Relaxed structures: AuSn

Hydrostatic pressure was applied to AuSn. The atoms and the lattice relaxed at each pressure.

AuSn (P63/mmc), at 2 GPa, relaxed in PBEsol+D3(BJ) (GPAW):
{"group": "P6_3/mmc", "cell": {"a": 4.241, "c": 5.483}, "sites": [["Au", "2a", 0, 0, 0], ["Sn", "2c", "1/3", "2/3", 0.25]]}

AuSn (P63/mmc), at 2 GPa, relaxed in PBE+D3(BJ) (CP2K):
{"group": "P6_3/mmc", "cell": {"a": 4.337, "c": 5.55}, "sites": [["Au", "2a", 0, 0, 0], ["Sn", "2c", "1/3", "2/3", 0.25]]}

AuSn (P63/mmc), at 4 GPa, relaxed in PBEsol+D3(BJ) (GPAW):
{"group": "P6_3/mmc", "cell": {"a": 4.215, "c": 5.461}, "sites": [["Au", "2a", 0, 0, 0], ["Sn", "2c", "1/3", "2/3", 0.25]]}

AuSn (P63/mmc), at 4 GPa, relaxed in PBE+D3(BJ) (CP2K):
{"group": "P6_3/mmc", "cell": {"a": 4.305, "c": 5.521}, "sites": [["Au", "2a", 0, 0, 0], ["Sn", "2c", "1/3", "2/3", 0.25]]}

AuSn (P63/mmc), at 6 GPa, relaxed in PBEsol (our DFT code):
{"group": "P6_3/mmc", "cell": {"a": 4.246, "c": 5.454}, "sites": [["Au", "2a", 0, 0, 0], ["Sn", "2c", "1/3", "2/3", 0.25]]}

AuSn (P63/mmc), at 6 GPa, relaxed in PBEsol+D3(BJ) (GPAW):
{"group": "P6_3/mmc", "cell": {"a": 4.19, "c": 5.441}, "sites": [["Au", "2a", 0, 0, 0], ["Sn", "2c", "1/3", "2/3", 0.25]]}

AuSn (P63/mmc), at 6 GPa, relaxed in r2SCAN (our DFT code):
{"group": "P6_3/mmc", "cell": {"a": 4.267, "c": 5.497}, "sites": [["Au", "2a", 0, 0, 0], ["Sn", "2c", "1/3", "2/3", 0.25]]}

AuSn (P63/mmc), at 6 GPa, relaxed in PBE+D3(BJ) (CP2K):
{"group": "P6_3/mmc", "cell": {"a": 4.277, "c": 5.495}, "sites": [["Au", "2a", 0, 0, 0], ["Sn", "2c", "1/3", "2/3", 0.25]]}
